Relaxed structures: CsPbICl2

In CsPbICl2, every Cl atom was replaced by F or Br. Each began in the structure of CsPbICl2, and the atoms and the lattice relaxed within its symmetry.

CsPbICl2 (P4/mmm), unstable to distortion according to a learned potential, relaxed in PBEsol (ABINIT):
{"group": "P4/mmm", "cell": {"a": 5.64, "c": 6.315}, "sites": [["Cl", "2e", 0, 0.5, 0.5], ["Cs", "1a", 0, 0, 0], ["I", "1c", 0.5, 0.5, 0], ["Pb", "1d", 0.5, 0.5, 0.5]]}

CsPbICl2 (P4/mmm), unstable to distortion according to a learned potential, relaxed in r2SCAN+D3(BJ) (GPAW):
{"group": "P4/mmm", "cell": {"a": 5.662, "c": 6.331}, "sites": [["Cl", "2e", 0, 0.5, 0.5], ["Cs", "1a", 0, 0, 0], ["I", "1c", 0.5, 0.5, 0], ["Pb", "1d", 0.5, 0.5, 0.5]]}

CsPbICl2 (P4/mmm), unstable to distortion according to a learned potential, relaxed in AM05 (SIESTA):
{"group": "P4/mmm", "cell": {"a": 5.704, "c": 6.377}, "sites": [["Cl", "2e", 0, 0.5, 0.5], ["Cs", "1a", 0, 0, 0], ["I", "1c", 0.5, 0.5, 0], ["Pb", "1d", 0.5, 0.5, 0.5]]}

CsPbIF2 (P4/mmm), unstable to distortion according to a learned potential, relaxed in PBE (Quantum ESPRESSO):
{"group": "P4/mmm", "cell": {"a": 5.058, "c": 6.559}, "sites": [["Cs", "1a", 0, 0, 0], ["F", "2e", 0, 0.5, 0.5], ["I", "1c", 0.5, 0.5, 0], ["Pb", "1d", 0.5, 0.5, 0.5]]}

CsPbIF2 (P4/mmm), unstable to distortion according to a learned potential, relaxed in PBEsol (ABINIT):
{"group": "P4/mmm", "cell": {"a": 4.978, "c": 6.416}, "sites": [["Cs", "1a", 0, 0, 0], ["F", "2e", 0, 0.5, 0.5], ["I", "1c", 0.5, 0.5, 0], ["Pb", "1d", 0.5, 0.5, 0.5]]}

CsPbIF2 (P4/mmm), unstable to distortion according to a learned potential, relaxed in r2SCAN+D3(BJ) (GPAW):
{"group": "P4/mmm", "cell": {"a": 4.993, "c": 6.388}, "sites": [["Cs", "1a", 0, 0, 0], ["F", "2e", 0, 0.5, 0.5], ["I", "1c", 0.5, 0.5, 0], ["Pb", "1d", 0.5, 0.5, 0.5]]}

CsPbIF2 (P4/mmm), unstable to distortion according to a learned potential, relaxed in AM05 (SIESTA):
{"group": "P4/mmm", "cell": {"a": 5.01, "c": 6.48}, "sites": [["Cs", "1a", 0, 0, 0], ["F", "2e", 0, 0.5, 0.5], ["I", "1c", 0.5, 0.5, 0], ["Pb", "1d", 0.5, 0.5, 0.5]]}

CsPbIBr2 (P4/mmm), unstable to distortion according to a learned potential, relaxed in r2SCAN+D3(BJ) (GPAW):
{"group": "P4/mmm", "cell": {"a": 5.91, "c": 6.321}, "sites": [["Br", "2e", 0, 0.5, 0.5], ["Cs", "1a", 0, 0, 0], ["I", "1c", 0.5, 0.5, 0], ["Pb", "1d", 0.5, 0.5, 0.5]]}

CsPbIBr2 (P4/mmm), unstable to distortion according to a learned potential, relaxed in AM05 (SIESTA):
{"group": "P4/mmm", "cell": {"a": 5.953, "c": 6.356}, "sites": [["Br", "2e", 0, 0.5, 0.5], ["Cs", "1a", 0, 0, 0], ["I", "1c", 0.5, 0.5, 0], ["Pb", "1d", 0.5, 0.5, 0.5]]}

CsPbIBr2 (P4/mmm), held on the lattice of CsPbICl2, relaxed in r2SCAN (VASP):
{"group": "P4/mmm", "cell": {"a": 5.697, "c": 6.372}, "sites": [["Br", "2e", 0, 0.5, 0.5], ["Cs", "1a", 0, 0, 0], ["I", "1c", 0.5, 0.5, 0], ["Pb", "1d", 0.5, 0.5, 0.5]]}

CsPbIBr2 (P4/mmm), held on the lattice of CsPbICl2, relaxed in PBE (Quantum ESPRESSO):
{"group": "P4/mmm", "cell": {"a": 5.745, "c": 6.45}, "sites": [["Br", "2e", 0, 0.5, 0.5], ["Cs", "1a", 0, 0, 0], ["I", "1c", 0.5, 0.5, 0], ["Pb", "1d", 0.5, 0.5, 0.5]]}

CsPbIBr2 (P4/mmm), held on the lattice of CsPbICl2, relaxed in PBEsol (ABINIT):
{"group": "P4/mmm", "cell": {"a": 5.64, "c": 6.315}, "sites": [["Br", "2e", 0, 0.5, 0.5], ["Cs", "1a", 0, 0, 0], ["I", "1c", 0.5, 0.5, 0], ["Pb", "1d", 0.5, 0.5, 0.5]]}

CsPbIBr2 (P4/mmm), held on the lattice of CsPbICl2, relaxed in r2SCAN+D3(BJ) (GPAW):
{"group": "P4/mmm", "cell": {"a": 5.662, "c": 6.332}, "sites": [["Br", "2e", 0, 0.5, 0.5], ["Cs", "1a", 0, 0, 0], ["I", "1c", 0.5, 0.5, 0], ["Pb", "1d", 0.5, 0.5, 0.5]]}

CsPbIBr2 (P4/mmm), held on the lattice of CsPbICl2, relaxed in AM05 (SIESTA):
{"group": "P4/mmm", "cell": {"a": 5.704, "c": 6.377}, "sites": [["Br", "2e", 0, 0.5, 0.5], ["Cs", "1a", 0, 0, 0], ["I", "1c", 0.5, 0.5, 0], ["Pb", "1d", 0.5, 0.5, 0.5]]}
